Computed properties of SmMgPO (R-3m)

SmMgPO was built from NdZnPO (R-3m) by replacing Zn by Mg, then replacing Nd by Sm.

The geometry is from PBEsol (VASP, 520 eV cutoff) under symmetry constraints. Single-point runs followed with r2SCAN (VASP). Values from the machine-learned potential MACE-MPA-0 follow a separate relaxation.

Computing times, on virtual CPUs of a shared AMD EPYC server
Method | k-points | One run
PBEsol (VASP) | 11×11×11 | 18 min on 16 CPUs
r2SCAN (VASP) | 11×11×11 | 42 min on 16 CPUs
HSE06 (VASP) | 6×6×6 | 8.6 h on 16 CPUs
MACE-MPA-0 | n/a | under 1 s on 1 CPU
One run is the wall time to compute the 8-atom cell from scratch, at fixed geometry with those k-points, plus any analysis of its bands, orbitals and charges, which differs between methods.

The formation energy's elemental references include orthorhombic P. PBEsol: Without U the 4f levels lie too near the Fermi level. r2SCAN: Without U the 4f levels lie too near the Fermi level. The density of states is a broadened average over interpolated bands, and can be 20% or more from the value at the Fermi level itself. The spins were started parallel, and another order may lie lower.

Formation energy (eV/atom): PBEsol gives −1.849, MACE-MPA-0 gives −2.053
Spin moment per atom (μB): PBEsol gives 1.25, r2SCAN gives 1.25
Volume per atom (Å³): PBEsol gives 18.12, MACE-MPA-0 gives 18.40
Bulk modulus (GPa): MACE-MPA-0 gives 96
Density of states at E_F (states/eV per atom): PBEsol gives 2.06, r2SCAN gives 0.52

It has no band gap in PBEsol, and the states at the Fermi level are mainly Sm f.

At 0 K, MACE-MPA-0 finds no imaginary vibration in a supercell of 32 atoms.

{"space_group": "R-3m (No. 166, hexagonal axes)", "abc_angstrom": [4.052, 4.052, 30.575], "angles": [90, 90, 120], "sites": [["O", "6c", 0, 0, 0.1951], ["P", "6c", 0, 0, 0.3902], ["Mg", "6c", 0, 0, 0.3024], ["Sm", "6c", 0, 0, 0.1214]]}